Relaxed structures: AgCd2GaSe4

In AgCd2GaSe4, one Ga atom in 5 was replaced by Al or Ge. All runs used one cell of 40 atoms, in which the atoms and the lattice relaxed.

AgCd2GaSe4 (I-42m), relaxed in r2SCAN+D3(BJ):
{"group": "I-42m", "cell": {"a": 6.051, "c": 11.531}, "sites": [["Ag", "2a", 0, 0, 0], ["Cd", "4d", 0, 0.5, 0.25], ["Ga", "2b", 0, 0, 0.5], ["Se", "8i", 0.2331, 0.2331, 0.383]]}

Al substituting for Ga in AgCd2GaSe4 (I-42m), 1 in 5, relaxed in r2SCAN:
{"group": "I-4", "cell": {"a": 13.598, "c": 11.598}, "sites": [["Ag", "2a", 0, 0, 0], ["Ag", "8g", 0.1, 0.2997, 0.4999], ["Al", "2b", 0, 0, 0.5], ["Cd", "2c", 0, 0.5, 0.25], ["Cd", "2d", 0, 0.5, 0.75], ["Cd", "8g", 0.0998, 0.8, 0.7497], ["Cd", "8g", 0.1002, 0.8001, 0.2504], ["Ga", "8g", 0.0998, 0.2999, 0.0001], ["Se", "8g", 0.0398, 0.6535, 0.8829], ["Se", "8g", 0.0461, 0.1385, 0.6162], ["Se", "8g", 0.0534, 0.1603, 0.1174], ["Se", "8g", 0.0604, 0.6465, 0.3831], ["Se", "8g", 0.2395, 0.2534, 0.883]]}

Al substituting for Ga in AgCd2GaSe4 (I-42m), 1 in 5, relaxed in PBEsol:
{"group": "I-4", "cell": {"a": 13.42, "c": 11.612}, "sites": [["Ag", "2a", 0, 0, 0], ["Ag", "8g", 0.1, 0.2997, 0.4997], ["Al", "2b", 0, 0, 0.5], ["Cd", "2c", 0, 0.5, 0.25], ["Cd", "2d", 0, 0.5, 0.75], ["Cd", "8g", 0.0999, 0.7999, 0.7497], ["Cd", "8g", 0.1001, 0.8001, 0.2504], ["Ga", "8g", 0.0998, 0.2999, 0], ["Se", "8g", 0.042, 0.6528, 0.8831], ["Se", "8g", 0.0469, 0.1407, 0.6161], ["Se", "8g", 0.0527, 0.1581, 0.1171], ["Se", "8g", 0.0583, 0.6472, 0.3833], ["Se", "8g", 0.2416, 0.2527, 0.8831]]}

Al substituting for Ga in AgCd2GaSe4 (I-42m), 1 in 5, relaxed in r2SCAN+D3(BJ):
{"group": "I-4", "cell": {"a": 13.528, "c": 11.523}, "sites": [["Ag", "2a", 0, 0, 0], ["Ag", "8g", 0.1, 0.2997, 0.5], ["Al", "2b", 0, 0, 0.5], ["Cd", "2c", 0, 0.5, 0.25], ["Cd", "2d", 0, 0.5, 0.75], ["Cd", "8g", 0.0998, 0.7999, 0.7497], ["Cd", "8g", 0.1002, 0.8001, 0.2504], ["Ga", "8g", 0.0998, 0.2998, 0.0001], ["Se", "8g", 0.04, 0.6534, 0.883], ["Se", "8g", 0.0462, 0.1387, 0.6162], ["Se", "8g", 0.0533, 0.16, 0.1173], ["Se", "8g", 0.0602, 0.6466, 0.3831], ["Se", "8g", 0.2398, 0.2533, 0.883]]}

Ge substituting for Ga in AgCd2GaSe4 (I-42m), 1 in 5, spin-polarized, relaxed in r2SCAN:
{"group": "I-4", "cell": {"a": 13.622, "c": 11.668}, "sites": [["Ag", "2a", 0, 0, 0], ["Ag", "8g", 0.0989, 0.3012, 0.4999], ["Cd", "2c", 0, 0.5, 0.25], ["Cd", "2d", 0, 0.5, 0.75], ["Cd", "8g", 0.1006, 0.7982, 0.7529], ["Cd", "8g", 0.1009, 0.7984, 0.2462], ["Ga", "8g", 0.101, 0.3005, 0.0008], ["Ge", "2b", 0, 0, 0.5], ["Se", "8g", 0.0386, 0.6523, 0.8846], ["Se", "8g", 0.0483, 0.144, 0.6217], ["Se", "8g", 0.0539, 0.1604, 0.1165], ["Se", "8g", 0.0605, 0.6471, 0.3814], ["Se", "8g", 0.2412, 0.255, 0.8845]]}

Ge substituting for Ga in AgCd2GaSe4 (I-42m), 1 in 5, spin-polarized, relaxed in PBEsol:
{"group": "I-4", "cell": {"a": 13.443, "c": 11.673}, "sites": [["Ag", "2a", 0, 0, 0], ["Ag", "8g", 0.0991, 0.3008, 0.4997], ["Cd", "2c", 0, 0.5, 0.25], ["Cd", "2d", 0, 0.5, 0.75], ["Cd", "8g", 0.1006, 0.7984, 0.7526], ["Cd", "8g", 0.1007, 0.7984, 0.2468], ["Ga", "8g", 0.1008, 0.3003, 0.0007], ["Ge", "2b", 0, 0, 0.5], ["Se", "8g", 0.0409, 0.6516, 0.8846], ["Se", "8g", 0.0488, 0.1458, 0.621], ["Se", "8g", 0.0531, 0.1582, 0.1164], ["Se", "8g", 0.0583, 0.6477, 0.3819], ["Se", "8g", 0.2431, 0.2541, 0.8844]]}

Ge substituting for Ga in AgCd2GaSe4 (I-42m), 1 in 5, spin-polarized, relaxed in r2SCAN+D3(BJ):
{"group": "I-4", "cell": {"a": 13.552, "c": 11.591}, "sites": [["Ag", "2a", 0, 0, 0], ["Ag", "8g", 0.0987, 0.3013, 0.4998], ["Cd", "2c", 0, 0.5, 0.25], ["Cd", "2d", 0, 0.5, 0.75], ["Cd", "8g", 0.1006, 0.7981, 0.7528], ["Cd", "8g", 0.1009, 0.7985, 0.2461], ["Ga", "8g", 0.101, 0.3004, 0.0009], ["Ge", "2b", 0, 0, 0.5], ["Se", "8g", 0.0387, 0.6522, 0.8846], ["Se", "8g", 0.0484, 0.1442, 0.6216], ["Se", "8g", 0.0539, 0.1601, 0.1165], ["Se", "8g", 0.0603, 0.6472, 0.3814], ["Se", "8g", 0.2415, 0.2549, 0.8847]]}
